Relaxed structures: Mo4SSe7

One point defect at a time was put into Mo4SSe7: Se vacancy (site 1 of 7); Mo vacancy (site 2 of 4). The perfect cell has 36 atoms. Its lattice was held, and the atoms relaxed.

A neutral Se vacancy (site 1 of 7) in Mo4SSe7 (P3m1), 36-atom cell, relaxed in r2SCAN+D3(BJ) (VASP):
{"group": "P31m", "cell": {"a": 5.693, "c": 25.842}, "sites": [["Mo", "1a", 0, 0, 0.374], ["Mo", "1a", 0, 0, 0.8778], ["Mo", "2b", "1/3", "2/3", 0.3742], ["Mo", "2b", "1/3", "2/3", 0.8778], ["Mo", "3c", 0, 0.6667, 0.1211], ["Mo", "3c", 0, 0.6696, 0.6249], ["S", "1a", 0, 0, 0.0629], ["S", "2b", "1/3", "2/3", 0.0629], ["Se", "1a", 0, 0, 0.1859], ["Se", "1a", 0, 0, 0.688], ["Se", "2b", "1/3", "2/3", 0.1859], ["Se", "2b", "1/3", "2/3", 0.5604], ["Se", "2b", "1/3", "2/3", 0.6891], ["Se", "3c", 0, 0.6665, 0.3098], ["Se", "3c", 0, 0.6666, 0.9422], ["Se", "3c", 0, 0.6668, 0.8135], ["Se", "3c", 0, 0.6672, 0.4386]]}

A neutral Se vacancy (site 1 of 7) in Mo4SSe7 (P3m1), 36-atom cell, relaxed in rev-vdW-DF2 (VASP):
{"group": "P31m", "cell": {"a": 5.69, "c": 25.875}, "sites": [["Mo", "1a", 0, 0, 0.3739], ["Mo", "1a", 0, 0, 0.8779], ["Mo", "2b", "1/3", "2/3", 0.374], ["Mo", "2b", "1/3", "2/3", 0.8779], ["Mo", "3c", 0, 0.6667, 0.1209], ["Mo", "3c", 0, 0.6694, 0.625], ["S", "1a", 0, 0, 0.0623], ["S", "2b", "1/3", "2/3", 0.0623], ["Se", "1a", 0, 0, 0.1865], ["Se", "1a", 0, 0, 0.689], ["Se", "2b", "1/3", "2/3", 0.1865], ["Se", "2b", "1/3", "2/3", 0.5598], ["Se", "2b", "1/3", "2/3", 0.6898], ["Se", "3c", 0, 0.6665, 0.3089], ["Se", "3c", 0, 0.6666, 0.943], ["Se", "3c", 0, 0.6668, 0.8128], ["Se", "3c", 0, 0.6672, 0.4391]]}

A neutral Mo vacancy (site 2 of 4) in Mo4SSe7 (P3m1), 36-atom cell, spin-polarized, relaxed in r2SCAN+D3(BJ) (VASP):
{"group": "P31m", "cell": {"a": 5.693, "c": 25.842}, "sites": [["Mo", "1a", 0, 0, 0.3734], ["Mo", "2b", "1/3", "2/3", 0.3734], ["Mo", "2b", "1/3", "2/3", 0.8781], ["Mo", "3c", 0, 0.6663, 0.1203], ["Mo", "3c", 0, 0.6663, 0.626], ["S", "1a", 0, 0, 0.0622], ["S", "2b", "1/3", "2/3", 0.0621], ["Se", "1a", 0, 0, 0.1851], ["Se", "1a", 0, 0, 0.5618], ["Se", "1a", 0, 0, 0.6904], ["Se", "2b", "1/3", "2/3", 0.1851], ["Se", "2b", "1/3", "2/3", 0.5617], ["Se", "2b", "1/3", "2/3", 0.6905], ["Se", "3c", 0, 0.6637, 0.9418], ["Se", "3c", 0, 0.6638, 0.8142], ["Se", "3c", 0, 0.6667, 0.4378], ["Se", "3c", 0, 0.6667, 0.3091]]}

A neutral Mo vacancy (site 2 of 4) in Mo4SSe7 (P3m1), 36-atom cell, spin-polarized, relaxed in rev-vdW-DF2 (VASP):
{"group": "P31m", "cell": {"a": 5.69, "c": 25.875}, "sites": [["Mo", "1a", 0, 0, 0.3734], ["Mo", "2b", "1/3", "2/3", 0.3734], ["Mo", "2b", "1/3", "2/3", 0.878], ["Mo", "3c", 0, 0.6662, 0.6262], ["Mo", "3c", 0, 0.6662, 0.1201], ["S", "1a", 0, 0, 0.0616], ["S", "2b", "1/3", "2/3", 0.0614], ["Se", "1a", 0, 0, 0.1856], ["Se", "1a", 0, 0, 0.5612], ["Se", "1a", 0, 0, 0.6912], ["Se", "2b", "1/3", "2/3", 0.1857], ["Se", "2b", "1/3", "2/3", 0.5611], ["Se", "2b", "1/3", "2/3", 0.6914], ["Se", "3c", 0, 0.6667, 0.4386], ["Se", "3c", 0, 0.6667, 0.3084], ["Se", "3c", 0, 0.6696, 0.9422], ["Se", "3c", 0, 0.6697, 0.8137]]}
